Relaxed structures: Pt2AgB

In Pt2AgB, one Ag atom in 8 was replaced by Zn or Pb. All runs used one cell of 32 atoms, in which the atoms and the lattice relaxed.

Pt2AgB (P21/m), relaxed in r2SCAN:
{"group": "P2_1/m", "cell": {"a": 2.878, "b": 5.594, "c": 7.031, "beta": 101.8}, "sites": [["Ag", "2e", 0.4961, 0.75, 0.9927], ["B", "2e", 0.2827, 0.25, 0.5643], ["Pt", "4f", 0.1567, 0.0014, 0.3147]]}

Pt2AgB (P21/m), relaxed in PBEsol:
{"group": "P2_1/m", "cell": {"a": 2.853, "b": 5.58, "c": 6.943, "beta": 101.82}, "sites": [["Ag", "2e", 0.4969, 0.75, 0.9943], ["B", "2e", 0.2821, 0.25, 0.5629], ["Pt", "4f", 0.1557, 0.0018, 0.3126]]}

Pt2AgB (P21/m), relaxed in HSE06:
{"group": "P2_1/m", "cell": {"a": 2.868, "b": 5.589, "c": 7.037, "beta": 101.71}, "sites": [["Ag", "2e", 0.4967, 0.75, 0.9939], ["B", "2e", 0.2828, 0.25, 0.5643], ["Pt", "4f", 0.1577, 0.0015, 0.3167]]}

Zn substituting for Ag in Pt2AgB (P21/m), 1 in 8, relaxed in r2SCAN:
32
Lattice="-5.7419 0.0072 5.587 -5.7419 0.0072 -5.587 4.3149 -6.8601 0" pbc="T T T"
B -2.863 -3.857 -4.192
Ag -7.173 -0.04 -4.16
Ag -4.303 -0.044 -4.189
Pt -4.29 -4.716 -2.778
Pt -1.448 -4.735 -2.775
Pt -2.864 -2.158 -2.806
Pt -5.737 -2.131 -2.793
Ag -5.718 -6.802 -1.397
Ag -0.017 -6.812 -1.397
Zn -2.876 -6.747 -1.397
B -7.171 -2.976 -1.397
B -4.307 -2.983 -1.397
B -1.432 -2.996 -1.397
Pt -7.169 -4.687 -0.005
Pt -4.29 -4.716 -0.015
Pt -1.448 -4.735 -0.018
Pt 1.441 -4.696 -0.006
Pt -2.864 -2.158 0.012
Pt -0.004 -2.166 0.013
Pt -8.601 -2.111 -0.005
Pt -5.737 -2.131 0
B -5.74 -3.871 1.398
B -2.863 -3.857 1.398
B 0.002 -3.878 1.395
Ag -7.173 -0.04 1.367
Ag -4.303 -0.044 1.396
Pt -4.301 -4.689 2.799
Pt -1.428 -4.694 2.799
Pt -5.746 -2.159 2.781
Pt -2.859 -2.119 2.799
Ag -2.866 -6.802 4.19
B -4.299 -2.972 4.19

Zn substituting for Ag in Pt2AgB (P21/m), 1 in 8, relaxed in PBEsol:
32
Lattice="-5.6918 0.0057 5.5725 -5.6918 0.0057 -5.5725 4.2756 -6.7836 0" pbc="T T T"
B -2.839 -3.808 -4.181
Ag -7.114 -0.031 -4.152
Ag -4.267 -0.034 -4.179
Pt -4.255 -4.675 -2.77
Pt -1.434 -4.69 -2.767
Pt -5.689 -2.095 -2.788
Pt -2.841 -2.12 -2.8
Ag -5.665 -6.737 -1.393
Zn -2.846 -6.704 -1.393
Ag -0.016 -6.746 -1.393
B -7.11 -2.957 -1.393
B -4.271 -2.96 -1.393
B -1.42 -2.969 -1.393
Pt -7.107 -4.652 -0.008
Pt -4.255 -4.675 -0.017
Pt -1.434 -4.69 -0.02
Pt 1.427 -4.66 -0.008
Pt -8.529 -2.082 -0.002
Pt -5.689 -2.095 0.002
Pt -2.841 -2.12 0.013
Pt -0.002 -2.125 0.015
B -5.69 -3.818 1.395
B -2.839 -3.808 1.395
B 0.001 -3.824 1.392
Ag -7.114 -0.031 1.366
Ag -4.267 -0.034 1.392
Pt -4.265 -4.654 2.794
Pt -1.416 -4.658 2.794
Pt -5.694 -2.119 2.772
Pt -2.837 -2.088 2.788
Ag -2.84 -6.739 4.179
B -4.264 -2.953 4.179

Zn substituting for Ag in Pt2AgB (P21/m), 1 in 8, relaxed in HSE06:
32
Lattice="-5.7235 0.005 5.5814 -5.7235 0.005 -5.5814 4.2984 -6.866 0" pbc="T T T"
B -2.856 -3.863 -4.187
Ag -7.153 -0.034 -4.158
Ag -4.291 -0.037 -4.186
Pt -4.28 -4.708 -2.776
Pt -1.445 -4.725 -2.772
Pt -2.856 -2.174 -2.803
Pt -5.72 -2.148 -2.791
Ag -5.697 -6.82 -1.395
Zn -2.863 -6.779 -1.395
Ag -0.018 -6.828 -1.395
B -7.149 -2.982 -1.395
B -4.294 -2.985 -1.395
B -1.428 -2.997 -1.395
Pt -7.148 -4.682 -0.005
Pt -4.28 -4.708 -0.015
Pt -1.445 -4.725 -0.018
Pt 1.435 -4.688 -0.006
Pt -2.856 -2.174 0.012
Pt -0.004 -2.181 0.013
Pt -8.575 -2.132 -0.004
Pt -5.72 -2.148 0
B -5.723 -3.878 1.398
B -2.856 -3.863 1.396
B 0 -3.883 1.393
Ag -7.153 -0.034 1.367
Ag -4.291 -0.037 1.395
Pt -4.288 -4.683 2.797
Pt -1.425 -4.687 2.796
Pt -5.728 -2.176 2.778
Pt -2.851 -2.137 2.795
Ag -2.857 -6.819 4.186
B -4.287 -2.977 4.186

Pb substituting for Ag in Pt2AgB (P21/m), 1 in 8, relaxed in r2SCAN:
32
Lattice="-5.7945 -0.019 5.5915 -5.7945 -0.019 -5.5915 4.3231 -6.9614 0" pbc="T T T"
B -2.912 -3.953 -4.196
Ag -4.358 -0.074 -4.189
Pt -4.367 -4.763 -2.797
Pt -1.44 -4.74 -2.792
Pt -5.815 -2.228 -2.804
Pt -2.911 -2.221 -2.8
Pb -2.903 -6.926 -1.398
Ag 0.086 -6.916 -1.398
B -7.257 -3.124 -1.398
B -4.366 -3.028 -1.398
B -1.445 -2.995 -1.398
Pt -7.252 -4.809 -0.005
Pt -4.367 -4.763 0.001
Pt 1.433 -4.773 -0.004
Pt -1.44 -4.74 -0.003
Pt -8.716 -2.263 0.007
Pt -5.815 -2.228 0.008
Pt -2.911 -2.221 0.004
Pt 0.002 -2.194 0.011
Ag -1.471 -0.07 1.325
B -2.912 -3.953 1.4
B -5.804 -3.945 1.4
B -0.009 -3.926 1.396
Ag -4.358 -0.074 1.393
Ag -7.266 -0.089 1.471
Pt -4.362 -4.792 2.8
Pt -1.458 -4.79 2.801
Pt -5.793 -2.213 2.785
Pt -2.921 -2.244 2.789
Ag -2.903 -6.927 4.194
Ag -0.088 -6.922 4.194
B -4.363 -3.065 4.194

Pb substituting for Ag in Pt2AgB (P21/m), 1 in 8, relaxed in PBEsol:
32
Lattice="-5.711 -0.0169 5.588 -5.711 -0.0169 -5.588 4.263 -6.8976 0" pbc="T T T"
B -2.87 -3.896 -4.193
Ag -4.287 -0.058 -4.187
Pt -4.305 -4.73 -2.794
Pt -1.422 -4.71 -2.789
Pt -5.724 -2.191 -2.805
Pt -2.864 -2.182 -2.802
Pb -2.869 -6.872 -1.397
Ag 0.066 -6.867 -1.397
B -7.147 -3.104 -1.397
B -4.295 -3.021 -1.397
B -1.421 -2.993 -1.397
Pt -7.149 -4.777 -0.008
Pt -4.305 -4.73 0
Pt -1.422 -4.71 -0.005
Pt 1.411 -4.747 -0.007
Pt -8.589 -2.226 0.008
Pt -5.724 -2.191 0.011
Pt -2.864 -2.182 0.008
Pt 0.003 -2.157 0.013
Ag -1.44 -0.052 1.33
B -5.721 -3.885 1.401
B -2.87 -3.896 1.399
B -0.01 -3.868 1.392
Ag -4.287 -0.058 1.393
Ag -7.151 -0.069 1.464
Pt -4.299 -4.764 2.801
Pt -1.438 -4.76 2.802
Pt -5.708 -2.174 2.781
Pt -2.878 -2.209 2.786
Ag -2.868 -6.877 4.191
Ag -0.084 -6.869 4.191
B -4.302 -3.059 4.191

Pb substituting for Ag in Pt2AgB (P21/m), 1 in 8, relaxed in HSE06:
32
Lattice="-5.7508 -0.0161 5.593 -5.7508 -0.0161 -5.593 4.2941 -6.9748 0" pbc="T T T"
B -2.889 -3.947 -4.197
Ag -4.319 -0.06 -4.191
Pt -4.332 -4.763 -2.797
Pt -1.434 -4.746 -2.791
Pt -5.766 -2.236 -2.804
Pt -2.887 -2.237 -2.801
Pb -2.886 -6.949 -1.398
Ag 0.069 -6.942 -1.398
B -7.194 -3.13 -1.398
B -4.332 -3.041 -1.398
B -1.432 -3.009 -1.398
Pt -7.195 -4.796 -0.006
Pt -4.332 -4.763 0
Pt 1.425 -4.766 -0.005
Pt -1.434 -4.746 -0.005
Pt -8.644 -2.267 0.004
Pt -5.766 -2.236 0.007
Pt -2.887 -2.237 0.005
Pt 0 -2.212 0.011
Ag -1.451 -0.053 1.332
B -5.759 -3.944 1.403
B -2.889 -3.947 1.401
B -0.008 -3.928 1.393
Ag -4.319 -0.06 1.394
Ag -7.202 -0.069 1.465
Pt -4.326 -4.782 2.802
Pt -1.445 -4.78 2.802
Pt -2.893 -2.251 2.792
Pt -5.751 -2.228 2.785
Ag -2.884 -6.949 4.195
Ag -0.081 -6.945 4.195
B -4.329 -3.073 4.195
